Relaxed structures: TiTe

The crystal structure of TiTe was changed from NiAs type to rocksalt, zinc blende or wurtzite. The composition was held, and the atoms and the lattice relaxed within each structure's symmetry.

TiTe (Fm-3m), spin-polarized, not the ground state, unstable to distortion according to a learned potential, relaxed in PBE (GPAW):
{"group": "Fm-3m", "cell": {"a": 5.695}, "sites": [["Te", "4b", 0, 0, 0.5], ["Ti", "4a", 0, 0, 0]]}

TiTe (F-43m), spin-polarized, unstable to distortion according to a learned potential, relaxed in PBE (GPAW):
{"group": "F-43m", "cell": {"a": 6.366}, "sites": [["Te", "4d", 0.25, 0.25, 0.75], ["Ti", "4a", 0, 0, 0]]}
